Relaxed structures: Cd3HgZnS5

In Cd3HgZnS5, every Cd atom was replaced by Mg or Pb. Each began in the structure of Cd3HgZnS5, and the atoms and the lattice relaxed within its symmetry.

Cd3HgZnS5 (R3m), relaxed in PBEsol (VASP):
{"group": "R3m", "cell": {"a": 4.058, "c": 50.053}, "sites": [["Cd", "3a", 0, 0, 0.001], ["Cd", "3a", 0, 0, 0.1967], ["Cd", "3a", 0, 0, 0.4026], ["Hg", "3a", 0, 0, 0.5984], ["S", "3a", 0, 0, 0.1462], ["S", "3a", 0, 0, 0.3524], ["S", "3a", 0, 0, 0.548], ["S", "3a", 0, 0, 0.7538], ["S", "3a", 0, 0, 0.9508], ["Zn", "3a", 0, 0, 0.8001]]}

Cd3HgZnS5 (R3m), relaxed in r2SCAN (VASP):
{"group": "R3m", "cell": {"a": 4.089, "c": 50.509}, "sites": [["Cd", "3a", 0, 0, 0.001], ["Cd", "3a", 0, 0, 0.1966], ["Cd", "3a", 0, 0, 0.4027], ["Hg", "3a", 0, 0, 0.5983], ["S", "3a", 0, 0, 0.1462], ["S", "3a", 0, 0, 0.3525], ["S", "3a", 0, 0, 0.548], ["S", "3a", 0, 0, 0.7539], ["S", "3a", 0, 0, 0.9509], ["Zn", "3a", 0, 0, 0.7999]]}

Mg3HgZnS5 (R3m), relaxed in PBEsol (VASP):
{"group": "R3m", "cell": {"a": 3.988, "c": 48.844}, "sites": [["Hg", "3a", 0, 0, 0.4018], ["Mg", "3a", 0, 0, 0.5976], ["Mg", "3a", 0, 0, 0.8027], ["Mg", "3a", 0, 0, 0.9977], ["S", "3a", 0, 0, 0.0477], ["S", "3a", 0, 0, 0.2479], ["S", "3a", 0, 0, 0.4534], ["S", "3a", 0, 0, 0.6477], ["S", "3a", 0, 0, 0.8529], ["Zn", "3a", 0, 0, 0.2004]]}

Mg3HgZnS5 (R3m), relaxed in r2SCAN (VASP):
{"group": "R3m", "cell": {"a": 3.997, "c": 49.074}, "sites": [["Hg", "3a", 0, 0, 0.5981], ["Mg", "3a", 0, 0, 0.0025], ["Mg", "3a", 0, 0, 0.1972], ["Mg", "3a", 0, 0, 0.4023], ["S", "3a", 0, 0, 0.1472], ["S", "3a", 0, 0, 0.3524], ["S", "3a", 0, 0, 0.5463], ["S", "3a", 0, 0, 0.7518], ["S", "3a", 0, 0, 0.9528], ["Zn", "3a", 0, 0, 0.7994]]}

Pb3HgZnS5 (R3m), unstable to distortion according to a learned potential, relaxed in PBEsol (VASP):
{"group": "R3m", "cell": {"a": 4.036, "c": 60.677}, "sites": [["Hg", "3a", 0, 0, 0.4033], ["Pb", "3a", 0, 0, 0.0037], ["Pb", "3a", 0, 0, 0.5954], ["Pb", "3a", 0, 0, 0.8037], ["S", "3a", 0, 0, 0.0558], ["S", "3a", 0, 0, 0.2387], ["S", "3a", 0, 0, 0.4471], ["S", "3a", 0, 0, 0.6467], ["S", "3a", 0, 0, 0.8568], ["Zn", "3a", 0, 0, 0.1989]]}

Pb3HgZnS5 (R3m), unstable to distortion according to a learned potential, relaxed in r2SCAN (VASP):
{"group": "R3m", "cell": {"a": 4.053, "c": 62.149}, "sites": [["Hg", "3a", 0, 0, 0.4033], ["Pb", "3a", 0, 0, 0.0035], ["Pb", "3a", 0, 0, 0.5947], ["Pb", "3a", 0, 0, 0.8034], ["S", "3a", 0, 0, 0.0563], ["S", "3a", 0, 0, 0.2385], ["S", "3a", 0, 0, 0.4473], ["S", "3a", 0, 0, 0.647], ["S", "3a", 0, 0, 0.8572], ["Zn", "3a", 0, 0, 0.1988]]}

Mg3HgZnS5 (R3m), held on the lattice of Cd3HgZnS5, relaxed in HSE06 (VASP):
{"group": "R3m", "cell": {"a": 4.099, "c": 50.501}, "sites": [["Hg", "3a", 0, 0, 0.4014], ["Mg", "3a", 0, 0, 0.598], ["Mg", "3a", 0, 0, 0.8025], ["Mg", "3a", 0, 0, 0.9979], ["S", "3a", 0, 0, 0.0477], ["S", "3a", 0, 0, 0.2483], ["S", "3a", 0, 0, 0.453], ["S", "3a", 0, 0, 0.6478], ["S", "3a", 0, 0, 0.8525], ["Zn", "3a", 0, 0, 0.2008]]}

Mg3HgZnS5 (R3m), held on the lattice of Cd3HgZnS5, relaxed in PBEsol (VASP):
{"group": "R3m", "cell": {"a": 4.058, "c": 50.053}, "sites": [["Hg", "3a", 0, 0, 0.4017], ["Mg", "3a", 0, 0, 0.5977], ["Mg", "3a", 0, 0, 0.8027], ["Mg", "3a", 0, 0, 0.998], ["S", "3a", 0, 0, 0.0479], ["S", "3a", 0, 0, 0.2478], ["S", "3a", 0, 0, 0.4531], ["S", "3a", 0, 0, 0.6477], ["S", "3a", 0, 0, 0.8528], ["Zn", "3a", 0, 0, 0.2006]]}

Mg3HgZnS5 (R3m), held on the lattice of Cd3HgZnS5, relaxed in r2SCAN (VASP):
{"group": "R3m", "cell": {"a": 4.089, "c": 50.507}, "sites": [["Hg", "3a", 0, 0, 0.4017], ["Mg", "3a", 0, 0, 0.5978], ["Mg", "3a", 0, 0, 0.8028], ["Mg", "3a", 0, 0, 0.9977], ["S", "3a", 0, 0, 0.0474], ["S", "3a", 0, 0, 0.2481], ["S", "3a", 0, 0, 0.4534], ["S", "3a", 0, 0, 0.6476], ["S", "3a", 0, 0, 0.8527], ["Zn", "3a", 0, 0, 0.2009]]}
